Crystal record: Fe4STe3 (I4mm)

The starting structure is that of Fe4SeTe3 (I4mm), with Se replaced by S.

PBE+D3(BJ): plane-wave DFT (VASP), gave the structure
r2SCAN+rVV10: meta-GGA DFT (VASP), at the PBE+D3(BJ) geometry
LDA: plane-wave DFT (Quantum ESPRESSO), at the PBE+D3(BJ) geometry

Computing times, on virtual CPUs of a shared server
Method | k-points | One run
PBE+D3(BJ) (VASP) | 8×8×8 | not given
LDA (Quantum ESPRESSO) | 8×8×8 | 3.4 min on 8 CPUs
r2SCAN+rVV10 (VASP) | 8×8×8 | not given
One run is the wall time to compute the 8-atom cell from scratch, at fixed geometry with those k-points, plus any analysis of its bands, orbitals and charges, which differs between methods.

The density of states is a broadened average over interpolated bands, and can be 20% or more from the value at the Fermi level itself. The formation energy's elemental references include the S8 molecule. The spins were started parallel, and another order may lie lower.

data_Fe4STe3
_symmetry_space_group_name_H-M 'I4mm'
_symmetry_Int_Tables_number 107
_cell_length_a 5.028
_cell_length_b 5.028
_cell_length_c 12.207
_cell_angle_alpha 90
_cell_angle_beta 90
_cell_angle_gamma 90
loop_
_atom_site_label
_atom_site_fract_x
_atom_site_fract_y
_atom_site_fract_z
S1 0 0 0.6304
Fe1 0.2526 0.2526 0.2453
Te1 0 0 0.0961
Te2 0 0.5 0.3962

Method | Formation energy (eV/atom) | Spin moment per atom (μB) | Volume per atom (Å³) | Density of states at E_F (states/eV per atom)
PBE+D3(BJ) | −0.152 | 0.91 | 19.29 | 0.70
r2SCAN+rVV10 | n/a | 1.20 | n/a | 0.59
LDA | n/a | 0.88 | n/a | 0.96

It has no band gap in PBE+D3(BJ), and the states at the Fermi level are mainly Fe d.